Crystal record: Cr4VN3 (P63/mmc)

Cr4VN3 was built from Ti4AlN3 (P63/mmc) by replacing Ti by Cr, then replacing Al by V.

VASP relaxed the cell in r2SCAN, with PBE PAW potentials (N, V_sv, Cr), a 520 eV cutoff, Gaussian smearing of 0.1 eV. A copy was also relaxed with PBEsol (VASP).

Computing times, on virtual CPUs of a shared Intel Xeon server
Method | k-points | One run
r2SCAN (VASP) | 12×12×2 | not given
PBEsol (VASP) | 12×12×2 | not given
PBEsol+DMFT (w2dynamics) | 14×14×2 | 19 min on 8 CPUs
One run is the wall time to compute the 16-atom cell from scratch, at fixed geometry with those k-points, plus any analysis of its bands, orbitals and charges, which differs between methods. DMFT's k-points and times are for primitive cells, which can have fewer atoms, and one run covers its bands and all the iterations of its loop.

A machine-learned potential finds that this structure, once disturbed, distorts and gains at least 30 meV per atom. r2SCAN tends to overstate a metal's moments. The density of states is a broadened average over interpolated bands, and can be 20% or more from the value at the Fermi level itself. Bulk Cr4VN3 was computed with parallel spins. At its relaxed geometry under PBEsol, the lower of two antiparallel starts ends within 15 meV per magnetic atom, so the true order is left open. That test may not hold for r2SCAN, which finds much larger moments.

The crystal is hexagonal (P63/mmc). Its primitive cell in fractional coordinates:
a, b, c = 2.913, 2.913, 22.936 Å; α, β, γ = 90°, 90°, 120°
N 0 0 0
N 0 0 0.5
N 0.3333 0.6667 0.6077
N 0.6667 0.3333 0.3923
N 0.6667 0.3333 0.1077
N 0.3333 0.6667 0.8923
V 0.3333 0.6667 0.25
V 0.6667 0.3333 0.75
Cr 0 0 0.1566
Cr 0 0 0.8434
Cr 0 0 0.6566
Cr 0 0 0.3434
Cr 0.3333 0.6667 0.0529
Cr 0.6667 0.3333 0.9471
Cr 0.6667 0.3333 0.5529
Cr 0.3333 0.6667 0.4471

At 0 K, the machine-learned potential PET-OMat-S finds it unstable, with imaginary vibration at the zone centre (down to 105i cm⁻¹).

Property | Method and value
Formation energy (eV/atom) | PBEsol gives −0.370
Spin moment per atom (μB) | PBEsol gives 0.45
Volume per atom (Å³) | PBEsol gives 9.60
Density of states within 0.4 eV of E_F (states/eV per atom) | PBEsol gives 0.96

The hybrid HSE06 in the program VASP has no result, as it failed a test of convergence. Dynamical mean-field theory (PBEsol+DMFT in w2dynamics; U = 5.7 eV and J = 0.7 eV on Cr d; U = 5.8 eV and J = 0.64 eV on V d; a static U of 6 eV on N p) describes the paramagnet at 600 K. Such results depend on U and J, and some true Mott insulators stay metals. The paramagnet is a bad metal, in which d electrons of Cr scatter too strongly to form quasiparticles, so it has no mass enhancement. It has unscreened d moments of up to 2.7 μB.